Crystal record: Ta4Co2B (Fd-3m)

The starting structure is that of Ta4Co2C (Fd-3m), with C replaced by B.

Method
VASP relaxed the atoms and the lattice in PBE, with PBE PAW potentials (B, Co, Ta_pv), a 520 eV cutoff, Gaussian smearing of 0.1 eV and 4×4×4 k-points along the computed cell's own vectors. The spins are collinear and spin–orbit coupling is left out, so no moment has an orbital part. An atom's moment is the part within a sphere round it, so the atoms' moments needn't add up to the cell's. In a test, a search of spin orders like the one below ended with antiparallel spins for three in four known antiferromagnets, and with parallel ones for seven in eight ferromagnets.

Computing times, on virtual CPUs of a shared Intel Xeon server
Method | k-points | Work | Runs | Total CPU time
PBE (VASP) | 4×4×4 | 1 cell of 28 atoms, relaxed | 4 | 4.6 h
A total includes any relaxation, mostly from another method's geometry, and further runs for band edges, spin states, other properties or references, whose cells and meshes can differ.

The PBE formation energy is against the pure elements, each relaxed by the same method, and has no fitted corrections. In a test on known compounds, such values lay typically 0.05 eV per atom from measured enthalpies, and over 0.18 in one case of ten. It doesn't show whether the crystal is stable against other compounds.

Structure
The crystal is cubic (Fd-3m). Its 28-atom cell in JSON:
{"lattice_angstrom": [[0.0, 5.8775, 5.8775], [5.8775, 0.0, 5.8775], [5.8775, 5.8775, 0.0]], "species": ["B", "B", "B", "B", "Co", "Co", "Co", "Co", "Co", "Co", "Co", "Co", "Ta", "Ta", "Ta", "Ta", "Ta", "Ta", "Ta", "Ta", "Ta", "Ta", "Ta", "Ta", "Ta", "Ta", "Ta", "Ta"], "fractional": [[0.125, 0.625, 0.625], [0.625, 0.125, 0.625], [0.625, 0.625, 0.125], [0.625, 0.625, 0.625], [0.2479, 0.9174, 0.9174], [0.9174, 0.2479, 0.9174], [0.9174, 0.9174, 0.2479], [0.9174, 0.9174, 0.9174], [0.0021, 0.3326, 0.3326], [0.3326, 0.0021, 0.3326], [0.3326, 0.3326, 0.0021], [0.3326, 0.3326, 0.3326], [0.625, 0.125, 0.125], [0.125, 0.625, 0.125], [0.125, 0.125, 0.625], [0.125, 0.125, 0.125], [0.3092, 0.3092, 0.6908], [0.6908, 0.6908, 0.3092], [0.3092, 0.6908, 0.3092], [0.6908, 0.3092, 0.6908], [0.6908, 0.3092, 0.3092], [0.3092, 0.6908, 0.6908], [0.9408, 0.9408, 0.5592], [0.5592, 0.5592, 0.9408], [0.9408, 0.5592, 0.9408], [0.5592, 0.9408, 0.5592], [0.5592, 0.9408, 0.9408], [0.9408, 0.5592, 0.5592]]}

Spin moments in μB, in the same order of atoms:
PBE: 0.00 0.00 0.00 0.00 0.46 0.46 0.46 0.46 0.46 0.46 0.46 0.46 0.05 0.05 0.05 0.05 0.07 0.07 0.07 0.07 0.07 0.07 0.07 0.07 0.07 0.07 0.07 0.07

Results
Property | Method and value
Net spin moment of the 28-atom cell | PBE gives 4.96 μB
Formation energy | PBE gives −0.279 eV/atom
Volume | PBE gives 14.50 Å³ per atom

In PBE the state given has parallel spins, and no gap or one of under 0.1 eV. Its spins started with sizes of 2.5 μB on Co. The crystal was first relaxed from a start with parallel spins, and two other patterns of signs were then tried at that geometry. The first state is the one given. The nearest other had no atom with a moment of 0.1 μB or more, with a net moment of 0.00 μB for this cell, and lay 2 meV per atom of Co above it. So small a difference leaves the true order open. The relaxation kept the symmetry of the atoms and their starting spins. Any distortions of under 0.02 Å were then averaged out.